Relaxed structures: YSc3InN5

In YSc3InN5, every In atom was replaced by Al or Ga. Each began in the structure of YSc3InN5, and the atoms and the lattice relaxed within its symmetry.

YSc3AlN5 (R3m), relaxed in PBEsol (VASP):
{"group": "R3m", "cell": {"a": 3.171, "c": 38.663}, "sites": [["Al", "3a", 0, 0, 0.2009], ["N", "3a", 0, 0, 0.1053], ["N", "3a", 0, 0, 0.2965], ["N", "3a", 0, 0, 0.5053], ["N", "3a", 0, 0, 0.6965], ["N", "3a", 0, 0, 0.8965], ["Sc", "3a", 0, 0, 0.5963], ["Sc", "3a", 0, 0, 0.8054], ["Sc", "3a", 0, 0, 0.9964], ["Y", "3a", 0, 0, 0.4009]]}

YSc3GaN5 (R3m), relaxed in PBEsol (VASP):
{"group": "R3m", "cell": {"a": 3.201, "c": 38.666}, "sites": [["Ga", "3a", 0, 0, 0.2008], ["N", "3a", 0, 0, 0.105], ["N", "3a", 0, 0, 0.2968], ["N", "3a", 0, 0, 0.5039], ["N", "3a", 0, 0, 0.6966], ["N", "3a", 0, 0, 0.8978], ["Sc", "3a", 0, 0, 0.5967], ["Sc", "3a", 0, 0, 0.805], ["Sc", "3a", 0, 0, 0.9966], ["Y", "3a", 0, 0, 0.4007]]}

YSc3GaN5 (R3m), held on the lattice of YSc3InN5, relaxed in PBEsol (VASP):
{"group": "R3m", "cell": {"a": 3.255, "c": 39.486}, "sites": [["Ga", "3a", 0, 0, 0.7992], ["N", "3a", 0, 0, 0.102], ["N", "3a", 0, 0, 0.3032], ["N", "3a", 0, 0, 0.4964], ["N", "3a", 0, 0, 0.703], ["N", "3a", 0, 0, 0.8953], ["Sc", "3a", 0, 0, 0.0032], ["Sc", "3a", 0, 0, 0.1953], ["Sc", "3a", 0, 0, 0.4031], ["Y", "3a", 0, 0, 0.5993]]}
